Relaxed structures from a DFT study of H on Se's site in As2Se3 (P21/c)

They can include metastable forms and reference structures, such as a clean host or a free molecule. Learned potentials proposed many of the starting structures, and made any amorphous part.

A periodic cell (As48HSe71, charge +1), relaxed in r2SCAN+rVV10:
120
Lattice="0.1042 9.9959 12.0943 -0.1042 9.9959 -12.0943 -12.9675 9.9959 -0.0064" pbc="T T T"
Se -2.512 12.049 -10.577
Se -6.584 15.907 -10.308
As -11.348 18.022 -9.172
As -3.894 13.106 -8.846
Se -0.207 10.932 -7.87
Se -4.466 10.972 -7.878
Se -12.783 17.008 -7.483
Se -8.483 17.01 -7.529
Se -6.688 13.813 -7.22
Se -2.335 13.879 -7.14
As -6.004 11.777 -6.164
As -10.35 21.736 -6.171
As -1.688 11.805 -6.131
As -2.744 8.255 -5.905
As -11.389 18.243 -5.883
As -7.084 18.255 -5.932
H -2.523 16.761 -5.135
Se -2.109 6.196 -4.864
Se -10.732 16.183 -4.857
Se -6.446 16.192 -4.889
Se -8.955 12.985 -4.576
Se -4.626 13.013 -4.557
Se -8.94 22.96 -4.569
Se -0.281 13.032 -4.548
Se -4.17 19.021 -4.252
Se -4.273 9.094 -4.196
Se -12.914 19.083 -4.18
Se -8.583 19.093 -4.199
As -4.863 6.983 -3.195
As -0.536 6.965 -3.188
As -4.854 16.949 -3.238
As -9.161 16.972 -3.195
As -10.371 11.99 -2.855
As -6.027 11.982 -2.844
As -1.69 11.993 -2.84
As -10.349 21.96 -2.844
As -6.021 21.971 -2.84
As -12.809 27.068 -2.816
Se -2.296 4.09 -1.837
Se -10.949 14.096 -1.839
Se -6.629 14.087 -1.83
Se -2.263 14.1 -1.83
Se -10.928 24.069 -1.811
Se -6.264 8.012 -1.483
Se -1.947 7.97 -1.465
Se -1.638 17.908 -1.459
Se -10.577 17.978 -1.475
Se -6.21 17.959 -1.493
Se -0.154 1.193 -1.156
Se -8.789 11.193 -1.203
Se -4.446 11.2 -1.185
Se -0.131 11.168 -1.176
Se -8.776 21.173 -1.177
Se -4.457 21.189 -1.161
As -3.806 3.251 -0.107
As -12.465 13.24 -0.123
As -8.139 13.224 -0.114
As -3.795 13.243 -0.129
As -12.453 23.192 -0.103
As -8.13 23.216 -0.117
As -4.897 6.75 0.113
As -0.55 6.733 0.124
As -9.171 16.744 0.107
As -4.819 16.741 0.118
As -9.237 26.673 0.161
As -0.463 16.63 0.304
Se -8.627 8.794 1.125
Se -4.141 18.799 1.144
Se -4.239 8.79 1.171
Se -12.867 18.775 1.183
Se -8.528 18.796 1.164
Se -12.807 28.744 1.218
Se -11.079 12 1.48
Se -6.743 11.979 1.471
Se -2.416 11.995 1.474
Se -11.056 21.965 1.493
Se -6.718 22.008 1.484
Se -2.074 5.887 1.827
Se -10.673 15.88 1.824
Se -6.332 15.915 1.838
Se -2.074 15.873 1.926
Se -10.672 25.873 1.924
As -7.028 8.032 2.806
As -2.684 7.991 2.84
As -11.278 17.991 2.819
As -6.929 18.043 2.813
As -2.633 18.027 2.873
As -12.466 13.034 3.207
As -8.141 12.997 3.201
As -3.827 12.996 3.2
As -12.475 22.969 3.212
As -8.139 23.006 3.205
Se -8.725 10.886 4.21
Se -4.404 10.886 4.213
Se -0.103 10.864 4.229
Se -8.72 20.891 4.208
Se -4.099 6.942 4.527
Se -8.317 17.025 4.546
Se -12.635 16.935 4.567
Se -4.058 17.035 4.59
Se -10.868 13.792 4.866
Se -6.574 13.79 4.871
Se -2.258 13.781 4.876
Se -10.914 23.777 4.877
As -5.912 11.746 5.929
As -1.62 11.738 5.936
As -10.239 21.737 5.924
As -2.647 8.047 6.145
As -11.211 18.158 6.116
As -6.938 18.265 6.152
Se -10.503 16.133 7.204
Se -6.386 16.207 7.254
Se -4.522 12.993 7.525
Se -0.212 12.964 7.529
Se -12.799 18.947 7.844
Se -8.48 19.136 7.861
As -8.957 16.998 8.849
As -1.617 11.968 9.261
Se -6.519 14.086 10.254
Se -10.559 18.038 10.551

A periodic cell (As48HSe71, charge -1), relaxed in r2SCAN+rVV10:
120
Lattice="0.1042 9.9959 12.0943 -0.1042 9.9959 -12.0943 -12.9675 9.9959 -0.0064" pbc="T T T"
Se -2.527 12.059 -10.576
Se -6.564 15.806 -10.403
As -11.364 18.007 -9.287
As -3.933 13.133 -8.854
Se -4.466 10.967 -7.897
Se -0.219 10.952 -7.886
Se -4.41 16.799 -7.674
Se -12.779 17.005 -7.551
Se -8.437 16.967 -7.539
Se -6.682 13.797 -7.228
Se -2.378 13.906 -7.15
As -6.013 11.744 -6.185
As -1.708 11.821 -6.158
As -10.344 21.747 -6.184
As -2.729 8.248 -5.945
As -11.392 18.234 -5.945
As -7.023 18.159 -5.939
As -2.496 17.335 -5.3
Se -2.076 6.206 -4.882
H -3.264 16.066 -4.904
Se -10.75 16.193 -4.878
Se -6.504 16.127 -4.803
Se -8.957 12.97 -4.571
Se -4.645 12.969 -4.558
Se -0.307 13.052 -4.57
Se -8.937 22.957 -4.581
Se -4.257 9.101 -4.241
Se -4.056 18.817 -4.188
Se -12.904 19.101 -4.226
Se -8.566 19.071 -4.236
As -0.789 17.054 -3.411
As -4.84 6.987 -3.232
As -0.524 6.998 -3.194
As -9.183 16.98 -3.203
As -4.959 16.884 -3.095
As -1.699 12.003 -2.854
As -10.359 21.961 -2.86
As -6.039 11.944 -2.835
As -10.373 11.965 -2.845
As -6.015 21.937 -2.843
Se -2.288 4.089 -1.858
Se -10.933 24.086 -1.866
Se -10.944 14.09 -1.847
Se -6.639 14.061 -1.835
Se -2.281 14.112 -1.844
Se -6.252 8.007 -1.531
Se -1.944 8 -1.48
Se -10.594 17.999 -1.475
Se -1.961 17.985 -1.525
Se -6.334 17.982 -1.427
Se -0.146 1.196 -1.175
Se -8.817 11.17 -1.165
Se -4.451 11.193 -1.171
Se -0.139 11.202 -1.183
Se -8.796 21.17 -1.188
Se -4.436 21.182 -1.17
As -3.796 3.255 -0.123
As -8.15 13.217 -0.116
As -12.474 13.25 -0.136
As -3.8 13.251 -0.135
As -12.44 23.246 -0.141
As -8.134 23.222 -0.143
As -0.522 16.765 0.048
As -4.88 6.738 0.072
As -0.569 6.754 0.139
As -9.209 16.753 0.119
As -4.885 16.774 0.148
As -9.154 26.775 0.101
Se -12.839 28.792 1.14
Se -8.485 8.785 1.199
Se -4.255 8.753 1.17
Se -12.882 18.794 1.198
Se -8.553 18.795 1.188
Se -4.212 18.817 1.19
Se -11.088 12.03 1.481
Se -6.739 11.997 1.473
Se -2.408 12.009 1.459
Se -11.057 22.012 1.465
Se -6.737 21.999 1.467
Se -2.079 5.867 1.802
Se -10.719 15.901 1.837
Se -2.043 15.904 1.785
Se -10.694 25.89 1.804
Se -6.382 15.906 1.867
As -6.843 7.899 2.832
As -11.296 18.021 2.843
As -2.607 18.012 2.816
As -6.978 18.022 2.857
As -2.828 7.886 2.985
As -8.141 13 3.203
As -3.816 12.995 3.198
As -12.476 13.065 3.207
As -12.464 23.025 3.191
As -8.147 23.011 3.195
Se -8.737 10.881 4.194
Se -4.37 10.867 4.197
Se -0.056 10.898 4.186
Se -8.735 20.893 4.195
Se -4.011 17.008 4.549
Se -12.675 17.043 4.595
Se -8.373 16.994 4.572
Se -10.879 13.811 4.868
Se -6.564 13.758 4.877
Se -2.249 13.767 4.877
Se -10.888 23.799 4.861
As -5.891 11.702 5.905
As -1.572 11.709 5.916
As -10.249 21.746 5.915
As -6.967 18.23 6.159
As -11.246 18.252 6.184
Se -10.586 16.192 7.21
Se -6.297 16.182 7.194
Se -4.511 12.939 7.516
Se -0.203 12.983 7.512
Se -8.457 19.095 7.884
Se -12.681 19.154 7.916
As -9.052 16.978 8.895
As -1.603 11.962 9.237
Se -6.514 14.065 10.226
Se -10.476 17.987 10.592

A periodic cell (As48HSe71, atomic moments summing to 0.5 μB), relaxed in r2SCAN+rVV10:
120
Lattice="0.1042 9.9959 12.0943 -0.1042 9.9959 -12.0943 -12.9675 9.9959 -0.0064" pbc="T T T"
Se -2.508 12.06 -10.578
Se -6.472 15.905 -10.252
As -11.359 18.025 -9.245
As -3.891 13.11 -8.842
Se -0.201 10.937 -7.881
Se -4.464 10.968 -7.886
Se -12.768 17.019 -7.518
Se -8.46 17.018 -7.527
Se -6.687 13.813 -7.218
Se -2.336 13.89 -7.135
As -6.003 11.77 -6.172
As -10.333 21.75 -6.174
As -1.683 11.807 -6.144
As -2.737 8.262 -5.908
As -11.377 18.248 -5.917
As -7.071 18.247 -5.925
H -2.392 16.923 -5.179
Se -2.084 6.207 -4.867
Se -10.723 16.195 -4.87
Se -6.425 16.195 -4.877
Se -8.95 12.975 -4.571
Se -4.629 13.002 -4.56
Se -0.279 13.027 -4.555
Se -8.936 22.971 -4.568
Se -4.192 19.057 -4.251
Se -4.252 9.104 -4.189
Se -12.888 19.099 -4.198
Se -8.569 19.096 -4.192
As -4.841 6.982 -3.202
As -0.509 6.982 -3.2
As -0.557 16.905 -3.171
As -9.158 16.975 -3.197
As -4.817 16.959 -3.242
As -10.357 11.966 -2.845
As -6.032 11.977 -2.843
As -1.689 11.995 -2.844
As -10.343 21.963 -2.841
As -6.013 21.969 -2.836
Se -2.284 4.101 -1.843
Se -10.943 14.085 -1.85
Se -6.622 14.092 -1.843
Se -2.278 14.107 -1.843
Se -10.922 24.083 -1.84
Se -6.257 7.99 -1.483
Se -1.916 7.99 -1.475
Se -6.186 17.949 -1.493
Se -1.898 17.928 -1.462
Se -10.568 17.986 -1.472
Se -0.144 1.188 -1.17
Se -8.784 11.188 -1.175
Se -4.449 11.206 -1.182
Se -0.132 11.197 -1.169
Se -8.769 21.185 -1.171
Se -4.444 21.191 -1.159
As -3.794 3.258 -0.114
As -12.459 13.236 -0.131
As -8.132 13.237 -0.124
As -3.799 13.254 -0.131
As -12.435 23.236 -0.121
As -8.116 23.234 -0.122
As -4.864 6.756 0.114
As -0.524 6.754 0.119
As -4.803 16.746 0.145
As -9.181 16.75 0.128
As -9.154 26.745 0.139
As -0.516 16.715 0.16
Se -8.509 8.809 1.177
Se -4.207 8.805 1.156
Se -12.845 18.792 1.187
Se -8.527 18.796 1.182
Se -4.175 18.806 1.184
Se -12.83 28.78 1.175
Se -11.069 12.017 1.481
Se -6.728 12.013 1.473
Se -2.409 12.022 1.472
Se -11.05 22 1.481
Se -6.715 22.017 1.485
Se -2.047 5.901 1.822
Se -10.691 15.895 1.847
Se -6.351 15.91 1.846
Se -2.037 15.896 1.89
Se -10.664 25.896 1.866
As -6.937 8.03 2.846
As -2.655 8.009 2.829
As -6.947 18.024 2.849
As -11.289 18.004 2.861
As -2.61 18.028 2.864
As -12.458 13.048 3.21
As -8.134 13.021 3.202
As -3.815 13.035 3.199
As -12.461 23.011 3.203
As -8.142 23.017 3.202
Se -8.719 10.901 4.199
Se -4.396 10.915 4.194
Se -0.088 10.899 4.208
Se -8.717 20.896 4.202
Se -4.066 6.968 4.525
Se -12.682 16.973 4.588
Se -8.351 17.013 4.576
Se -4.033 17.037 4.586
Se -10.868 13.807 4.872
Se -6.565 13.805 4.872
Se -2.242 13.812 4.87
Se -10.891 23.791 4.873
As -5.904 11.756 5.92
As -1.604 11.76 5.922
As -10.236 21.741 5.92
As -2.654 8.179 6.101
As -11.31 18.213 6.201
As -6.966 18.248 6.182
Se -10.627 16.172 7.245
Se -6.302 16.196 7.219
Se -4.516 12.992 7.525
Se -0.2 12.979 7.525
Se -12.882 19.002 7.897
Se -8.485 19.084 7.904
As -9.05 16.96 8.905
As -1.606 11.974 9.253
Se -6.505 14.091 10.247
Se -10.46 17.951 10.634

A periodic cell (As24HSe35, charge -1), relaxed in r2SCAN+rVV10:
60
Lattice="0 9.9959 0 0.1042 0 12.0943 12.9675 0 0.0064" pbc="T T T"
As 8.08 6.743 0.112
As 3.803 6.788 0.129
As 12.426 6.812 0.06
Se 0.071 8.847 1.177
Se 4.503 8.778 1.226
Se 8.682 8.773 1.192
Se 6.273 1.988 1.469
Se 1.927 2.086 1.475
Se 10.6 2.088 1.504
Se 6.498 5.783 1.711
Se 10.919 5.892 1.726
Se 2.236 5.936 1.817
As 1.678 8.063 2.803
As 6.145 7.861 2.871
As 10.162 7.881 2.952
As 4.869 2.998 3.191
As 0.545 3.138 3.192
As 9.181 3.139 3.227
Se 4.228 0.896 4.188
Se 8.708 0.957 4.198
Se 12.913 1.02 4.186
Se 8.709 6.787 4.391
Se 4.647 6.939 4.575
Se 0.312 7.113 4.583
Se 6.426 3.744 4.884
Se 2.145 3.859 4.861
Se 10.71 3.92 4.953
As 7.122 1.679 5.888
As 2.744 1.786 5.907
As 11.439 1.838 5.936
As 6.093 8.125 6.161
As 1.791 8.296 6.155
As 10.64 7.444 6.803
Se 2.379 6.235 7.222
H 9.9 6.156 7.159
Se 6.62 6.089 7.282
Se 8.479 2.9 7.53
Se 4.186 2.954 7.519
Se 12.809 3.122 7.521
Se 8.991 8.856 7.882
Se 4.587 9.067 7.866
Se 0.36 9.238 7.871
As 12.331 7.168 8.685
As 3.927 6.99 8.913
As 8.149 6.89 8.976
As 2.746 1.974 9.232
As 11.441 2.025 9.222
As 7.107 1.886 9.266
Se 6.474 4.012 10.227
Se 2.204 4.11 10.226
Se 10.824 4.122 10.234
Se 2.503 8.007 10.614
Se 6.754 7.976 10.617
Se 11.122 8.064 10.564
Se 4.271 1.149 10.928
Se 8.712 1.182 10.931
Se 12.979 1.242 10.917
As 0.661 3.308 11.937
As 4.961 3.197 11.959
As 9.314 3.268 11.96

A periodic cell (As24HSe35, charge -1), relaxed in r2SCAN+rVV10:
60
Lattice="0 9.9959 0 0.1042 0 12.0943 12.9675 0 0.0064" pbc="T T T"
As 3.797 6.734 0.131
As 8.138 6.728 0.116
As 12.449 6.708 0.158
Se 8.77 8.785 1.145
Se 0.142 8.763 1.194
Se 4.446 8.769 1.19
Se 1.88 1.994 1.497
Se 6.258 2.002 1.5
Se 10.554 2.084 1.505
Se 2.277 5.857 1.848
Se 6.593 5.869 1.817
Se 10.918 5.861 1.856
As 6.047 7.973 2.849
As 1.69 7.963 2.873
As 10.288 7.976 2.88
As 0.459 3.01 3.216
As 4.832 3 3.213
As 9.194 3.207 3.232
Se 4.226 0.878 4.199
Se 12.794 0.893 4.201
Se 8.723 1.021 4.211
Se 8.876 6.983 4.544
Se 0.263 6.973 4.606
Se 4.635 6.972 4.566
Se 2.039 3.762 4.889
Se 6.381 3.77 4.896
Se 10.749 3.912 4.953
As 2.705 1.704 5.917
As 7.128 1.723 5.906
As 11.276 1.738 5.915
As 10.309 8.227 6.129
As 1.672 8.187 6.21
As 6.048 8.215 6.157
Se 2.424 6.142 7.213
Se 6.698 6.167 7.215
Se 4.125 2.901 7.523
Se 12.763 2.936 7.53
Se 8.46 2.986 7.543
Se 8.809 9.122 7.742
H 11.176 6.785 7.914
Se 0.156 8.928 7.927
Se 4.533 9.063 7.884
As 8.293 7.007 8.822
As 12.406 6.801 8.881
As 3.956 6.947 8.894
As 11.374 1.915 9.234
As 2.724 1.906 9.26
As 7.06 1.946 9.251
Se 2.143 4.03 10.245
Se 10.793 4.045 10.222
Se 6.447 4.063 10.242
Se 2.505 7.929 10.6
Se 6.849 7.908 10.585
Se 11.147 7.872 10.623
Se 4.3 1.143 10.939
Se 12.93 1.132 10.925
Se 8.612 1.176 10.939
As 0.606 3.195 11.953
As 4.951 3.202 11.969
As 9.271 3.249 11.957

A periodic cell (As24HSe35, charge +1), relaxed in HSE06:
60
Lattice="0 9.9959 0 0.1042 0 12.0943 12.9675 0 0.0064" pbc="T T T"
As 8.075 6.747 0.107
As 3.729 6.688 0.151
As 12.487 6.617 0.339
Se 4.296 8.8 1.107
Se 8.741 8.793 1.117
Se 0.152 8.721 1.235
Se 1.888 1.99 1.505
Se 6.245 2.02 1.483
Se 10.559 2.083 1.518
Se 6.462 5.971 1.75
Se 2.312 5.892 1.906
Se 10.817 5.903 1.898
As 10.233 8.034 2.838
As 5.927 8.088 2.753
As 1.731 8.014 2.894
As 0.505 3.015 3.216
As 4.842 3.009 3.199
As 9.194 3.12 3.246
Se 4.263 0.916 4.214
Se 12.846 0.943 4.242
Se 8.626 1.011 4.228
Se 8.809 7.025 4.51
Se 4.629 7.075 4.531
Se 0.347 6.963 4.589
Se 2.086 3.775 4.864
Se 6.382 3.811 4.863
Se 10.746 3.881 4.944
As 2.731 1.741 5.905
As 7.085 1.799 5.921
As 11.37 1.824 5.958
As 10.27 8.073 6.147
As 6.007 8.281 6.142
As 1.751 8.137 6.165
H 10.478 6.777 6.919
Se 2.482 6.12 7.207
Se 6.552 6.222 7.222
Se 4.125 2.935 7.514
Se 8.446 3.013 7.534
Se 12.79 2.989 7.552
Se 8.846 9.025 7.831
Se 4.475 9.115 7.845
Se 0.144 8.841 7.869
As 4.011 6.989 8.837
As 8.181 6.963 8.841
As 2.739 1.962 9.242
As 7.082 1.986 9.254
As 11.403 1.976 9.264
As 0.327 7.005 9.328
Se 2.173 4.042 10.295
Se 6.464 4.064 10.272
Se 10.842 4.066 10.276
Se 2.412 8.002 10.521
Se 6.84 7.965 10.575
Se 11.49 7.86 10.652
Se 4.323 1.183 10.881
Se 8.648 1.218 10.914
Se 12.95 1.168 10.929
As 0.631 3.189 11.977
As 4.955 3.201 11.968
As 9.3 3.254 11.964

A periodic cell (As24HSe35, net moment 1 μB), relaxed in HSE06:
60
Lattice="0 9.9959 0 0.1042 0 12.0943 12.9675 0 0.0064" pbc="T T T"
As 3.794 6.736 0.154
As 8.134 6.742 0.152
As 12.449 6.71 0.18
Se 0.13 8.768 1.19
Se 4.412 8.783 1.189
Se 8.751 8.802 1.155
Se 1.898 2.032 1.489
Se 6.258 2.046 1.487
Se 10.567 2.116 1.519
Se 6.587 5.941 1.843
Se 2.273 5.91 1.86
Se 10.892 5.934 1.868
As 5.999 8.041 2.843
As 10.293 8.044 2.836
As 1.685 8.009 2.86
As 4.848 3.023 3.202
As 0.531 3.06 3.209
As 9.206 3.158 3.248
Se 4.266 0.921 4.202
Se 8.641 1.034 4.206
Se 12.858 0.976 4.212
Se 8.89 7.032 4.524
Se 0.296 7.003 4.582
Se 4.625 7.036 4.573
Se 2.107 3.787 4.874
Se 6.384 3.81 4.877
Se 10.759 3.903 4.949
As 2.741 1.737 5.901
As 7.09 1.781 5.905
As 11.383 1.83 5.937
As 10.299 8.215 6.106
As 1.654 8.186 6.217
As 5.998 8.232 6.189
H 10.658 6.961 6.915
Se 2.339 6.155 7.249
Se 6.673 6.192 7.21
Se 4.131 2.909 7.524
Se 8.447 2.978 7.536
Se 12.8 2.983 7.545
Se 0.08 8.937 7.899
Se 4.486 9.029 7.904
Se 8.861 9.036 7.852
As 3.906 6.925 8.902
As 12.516 6.858 8.933
As 8.247 6.95 8.856
As 2.755 1.916 9.258
As 7.086 1.952 9.263
As 11.407 1.972 9.253
Se 2.173 4.02 10.25
Se 6.474 4.044 10.253
Se 10.824 4.07 10.256
Se 2.52 7.91 10.626
Se 6.864 7.895 10.597
Se 11.194 7.887 10.634
Se 4.327 1.167 10.922
Se 8.661 1.208 10.928
Se 12.945 1.179 10.927
As 0.64 3.218 11.95
As 4.964 3.212 11.958
As 9.296 3.261 11.957

A periodic cell (As24HSe35, charge -1), relaxed in HSE06:
60
Lattice="0 9.9959 0 0.1042 0 12.0943 12.9675 0 0.0064" pbc="T T T"
As 3.798 6.792 0.134
As 8.059 6.76 0.125
As 12.398 6.764 0.084
Se 0.08 8.778 1.18
Se 4.482 8.77 1.245
Se 8.693 8.765 1.197
Se 6.231 2.028 1.497
Se 1.889 2.071 1.498
Se 10.551 2.106 1.534
Se 6.495 5.833 1.73
Se 10.855 5.905 1.732
Se 2.248 5.939 1.811
As 1.674 8.034 2.816
As 6.121 7.895 2.871
As 10.136 7.882 2.961
As 4.848 3.022 3.226
As 0.526 3.101 3.22
As 9.168 3.148 3.262
Se 4.23 0.924 4.209
Se 8.665 0.991 4.215
Se 12.884 1.006 4.215
Se 8.679 6.8 4.405
Se 4.664 6.976 4.588
Se 0.325 7.078 4.583
Se 2.107 3.821 4.886
Se 6.407 3.765 4.9
Se 10.713 3.893 4.965
As 7.1 1.716 5.899
As 2.728 1.762 5.914
As 11.395 1.816 5.941
As 6.067 8.136 6.196
As 1.747 8.247 6.183
As 10.572 7.328 6.818
H 9.807 6.051 7.174
Se 2.383 6.205 7.228
Se 6.603 6.113 7.306
Se 4.134 2.914 7.54
Se 12.775 3.026 7.547
Se 8.438 2.898 7.556
Se 9.03 8.812 7.908
Se 0.284 9.142 7.874
Se 4.537 9.054 7.869
As 12.273 7.08 8.69
As 3.902 6.985 8.913
As 8.127 6.892 8.998
As 2.736 1.931 9.265
As 7.081 1.903 9.296
As 11.413 1.977 9.259
Se 2.171 4.043 10.253
Se 6.455 4.006 10.265
Se 10.821 4.07 10.267
Se 2.498 7.979 10.622
Se 6.753 7.978 10.633
Se 11.108 7.981 10.58
Se 12.955 1.201 10.935
Se 4.273 1.15 10.95
Se 8.666 1.185 10.956
As 4.936 3.198 11.971
As 0.634 3.253 11.952
As 9.297 3.253 11.969

A periodic cell (As24HSe35, charge +1), relaxed in DD-RSH-CAM:
60
Lattice="0 9.9959 0 0.1042 0 12.0943 12.9675 0 0.0064" pbc="T T T"
As 8.075 6.749 0.108
As 3.731 6.689 0.153
As 12.486 6.619 0.34
Se 4.296 8.801 1.11
Se 8.74 8.795 1.119
Se 0.151 8.722 1.236
Se 1.886 1.988 1.505
Se 6.243 2.018 1.482
Se 10.557 2.081 1.518
Se 6.464 5.973 1.751
Se 2.312 5.894 1.906
Se 10.817 5.904 1.898
As 10.233 8.034 2.838
As 5.926 8.088 2.755
As 1.73 8.014 2.894
As 0.507 3.016 3.215
As 4.843 3.009 3.199
As 9.195 3.12 3.245
Se 4.263 0.917 4.214
Se 12.846 0.945 4.242
Se 8.626 1.013 4.229
Se 8.812 7.024 4.511
Se 4.63 7.074 4.532
Se 0.347 6.961 4.588
Se 2.086 3.776 4.863
Se 6.382 3.812 4.862
Se 10.746 3.881 4.942
As 2.731 1.743 5.904
As 7.085 1.801 5.92
As 11.37 1.826 5.957
As 10.27 8.073 6.148
As 6.008 8.28 6.143
As 1.749 8.134 6.166
H 10.48 6.779 6.919
Se 2.48 6.119 7.211
Se 6.552 6.221 7.223
Se 4.124 2.937 7.514
Se 8.445 3.014 7.534
Se 12.789 2.989 7.552
Se 8.848 9.024 7.832
Se 4.475 9.114 7.845
Se 0.139 8.838 7.867
As 4.011 6.989 8.838
As 8.18 6.963 8.842
As 2.74 1.962 9.241
As 7.083 1.985 9.253
As 11.404 1.975 9.263
As 0.326 7.006 9.33
Se 2.172 4.04 10.295
Se 6.463 4.062 10.272
Se 10.842 4.064 10.277
Se 2.414 8.002 10.521
Se 6.842 7.966 10.576
Se 11.49 7.862 10.652
Se 4.324 1.182 10.879
Se 8.648 1.216 10.912
Se 12.95 1.166 10.928
As 0.63 3.187 11.976
As 4.955 3.199 11.966
As 9.3 3.252 11.963

A periodic cell (As24HSe35, net moment 1 μB), relaxed in DD-RSH-CAM:
60
Lattice="0 9.9959 0 0.1042 0 12.0943 12.9675 0 0.0064" pbc="T T T"
As 3.795 6.738 0.155
As 8.134 6.744 0.154
As 12.449 6.712 0.182
Se 0.13 8.769 1.191
Se 4.411 8.784 1.191
Se 8.751 8.803 1.157
Se 1.896 2.03 1.489
Se 6.257 2.045 1.486
Se 10.566 2.115 1.518
Se 6.587 5.943 1.843
Se 2.273 5.912 1.86
Se 10.892 5.935 1.868
As 5.998 8.042 2.844
As 10.292 8.044 2.837
As 1.685 8.01 2.86
As 4.849 3.024 3.202
As 0.532 3.06 3.209
As 9.207 3.158 3.247
Se 4.265 0.923 4.202
Se 8.641 1.036 4.206
Se 12.858 0.978 4.212
Se 8.893 7.03 4.525
Se 0.297 7.001 4.582
Se 4.626 7.035 4.573
Se 2.107 3.788 4.873
Se 6.385 3.811 4.875
Se 10.759 3.904 4.947
As 2.741 1.739 5.9
As 7.09 1.784 5.904
As 11.383 1.832 5.936
As 10.299 8.216 6.106
As 1.652 8.183 6.218
As 5.999 8.229 6.19
H 10.663 6.965 6.915
Se 6.673 6.191 7.211
Se 2.338 6.153 7.251
Se 4.13 2.91 7.524
Se 8.445 2.98 7.536
Se 12.798 2.984 7.544
Se 0.077 8.934 7.898
Se 4.486 9.027 7.904
Se 8.862 9.034 7.852
As 3.904 6.924 8.903
As 12.514 6.856 8.935
As 8.245 6.951 8.858
As 2.757 1.916 9.257
As 7.088 1.952 9.262
As 11.408 1.972 9.252
Se 2.172 4.018 10.25
Se 6.473 4.042 10.253
Se 10.824 4.068 10.256
Se 2.521 7.912 10.626
Se 6.865 7.896 10.598
Se 11.194 7.887 10.635
Se 4.327 1.166 10.921
Se 8.661 1.207 10.926
Se 12.946 1.178 10.925
As 0.64 3.215 11.949
As 4.964 3.21 11.957
As 9.296 3.258 11.956

A periodic cell (As24HSe35, charge -1), relaxed in DD-RSH-CAM:
60
Lattice="0 9.9959 0 0.1042 0 12.0943 12.9675 0 0.0064" pbc="T T T"
As 3.796 6.792 0.136
As 8.06 6.758 0.128
As 12.399 6.769 0.09
Se 0.077 8.788 1.182
Se 4.482 8.769 1.247
Se 8.688 8.768 1.197
Se 6.23 2.027 1.498
Se 1.887 2.07 1.498
Se 10.551 2.105 1.533
Se 6.494 5.836 1.731
Se 10.858 5.902 1.736
Se 2.255 5.935 1.814
As 1.673 8.032 2.809
As 6.117 7.898 2.871
As 10.131 7.877 2.954
As 4.85 3.024 3.226
As 0.526 3.101 3.221
As 9.171 3.15 3.26
Se 4.229 0.927 4.209
Se 8.663 0.999 4.217
Se 12.884 1.006 4.214
Se 8.679 6.794 4.402
Se 4.663 6.976 4.587
Se 0.329 7.08 4.577
Se 2.107 3.824 4.885
Se 6.41 3.765 4.899
Se 10.711 3.897 4.965
As 7.096 1.716 5.901
As 2.726 1.766 5.912
As 11.394 1.82 5.937
As 6.07 8.138 6.187
As 1.742 8.247 6.184
As 10.589 7.325 6.803
H 9.806 6.071 7.188
Se 2.381 6.21 7.232
Se 6.609 6.122 7.305
Se 4.131 2.916 7.54
Se 12.773 3.027 7.544
Se 8.439 2.899 7.554
Se 9.037 8.786 7.901
Se 4.539 9.04 7.864
Se 0.278 9.137 7.878
As 12.27 7.075 8.696
As 3.901 6.981 8.919
As 8.129 6.882 9.007
As 2.736 1.931 9.264
As 7.081 1.901 9.291
As 11.414 1.978 9.257
Se 2.17 4.041 10.253
Se 6.453 3.999 10.265
Se 10.819 4.065 10.27
Se 2.499 7.982 10.624
Se 6.751 7.97 10.638
Se 11.111 7.985 10.583
Se 4.274 1.152 10.948
Se 12.954 1.202 10.934
Se 8.668 1.19 10.951
As 4.934 3.198 11.974
As 0.633 3.253 11.951
As 9.294 3.255 11.973
